Crystal record: Ta2CrMoP4 (P3m1)

Ta2CrMoP4 was modelled from Ta2WMoP4 (P3m1; itself made from MoP by substitution) by replacing W by Cr.

How was it computed?
VASP relaxed the cell in r2SCAN, with PBE PAW potentials (P, Cr, Mo_sv, Ta_pv), a 450 eV cutoff, Gaussian smearing of 0.1 eV. A copy was also relaxed with the machine-learned potential PET-OMat-S.

Computing times, on virtual CPUs of a shared Intel Xeon server
Method | k-points | One run
r2SCAN (VASP) | 13×13×3 | not given
r2SCAN (GPAW) | 13×13×3 | 3.9 min on 4 CPUs
rSCAN (VASP) | 13×13×3 | not given
PET-OMat-S | n/a | under 1 s on 1 CPU
One run is the wall time to compute the 8-atom cell from scratch, at fixed geometry with those k-points, plus any analysis of its bands, orbitals and charges, which differs between methods.

The properties listed below are for a state with no moment on Cr. The formation energy's elemental references include orthorhombic P. The density of states is a broadened average over interpolated bands, and can be 20% or more from the value at the Fermi level itself.

Where are the atoms?
The crystal is trigonal (P3m1). Its primitive cell in extended XYZ format, in Å:
8
Lattice="1.6259 -2.8162 0 -3.2519 0 0 0 0 -12.7323" pbc="T T T"
P -1.626 -0.939 -11.095
P -1.626 -0.939 -7.719
P -1.626 -0.939 -4.915
P -1.626 -0.939 -1.731
Mo 0 0 -3.321
Ta 0 0 -0.047
Ta 0 0 -9.417
Cr 0 0 -6.318

What does the calculation predict?
Property | r2SCAN | PET-OMat-S
Formation energy (eV/atom) | −0.725 | −0.723
Volume per atom (Å³) | 14.58 | 14.70
Bulk modulus (GPa) | n/a | 194
Density of states at E_F (states/eV per atom) | 0.51 | n/a

It has no band gap in r2SCAN, and the states at the Fermi level are mainly Cr d and Ta d.

What is known of its stability?
At 0 K, PET-OMat-S finds no imaginary vibration in a supercell of 32 atoms.